Relaxed structures: SnSi3Ge4

In SnSi3Ge4, every Sn atom was replaced by Zr or Pb. Each began in the structure of SnSi3Ge4, and the atoms and the lattice relaxed within its symmetry.

ZrSi3Ge4 (P3m1), unstable to distortion according to a learned potential, relaxed in PBE (VASP):
{"group": "P3m1", "cell": {"a": 3.985, "c": 13.798}, "sites": [["Ge", "1a", 0, 0, 0.3909], ["Ge", "1b", "1/3", "2/3", 0.6818], ["Ge", "1b", "1/3", "2/3", 0.8616], ["Ge", "1c", "2/3", "1/3", 0.3218], ["Si", "1a", 0, 0, 0.0906], ["Si", "1a", 0, 0, 0.9186], ["Si", "1c", "2/3", "1/3", 0.1444], ["Zr", "1a", 0, 0, 0.5901]]}

PbSi3Ge4 (P3m1), relaxed in PBE (VASP):
{"group": "P3m1", "cell": {"a": 4.065, "c": 13.642}, "sites": [["Ge", "1a", 0, 0, 0.3863], ["Ge", "1b", "1/3", "2/3", 0.6804], ["Ge", "1b", "1/3", "2/3", 0.8634], ["Ge", "1c", "2/3", "1/3", 0.3248], ["Pb", "1a", 0, 0, 0.5884], ["Si", "1a", 0, 0, 0.0926], ["Si", "1a", 0, 0, 0.9195], ["Si", "1c", "2/3", "1/3", 0.1446]]}
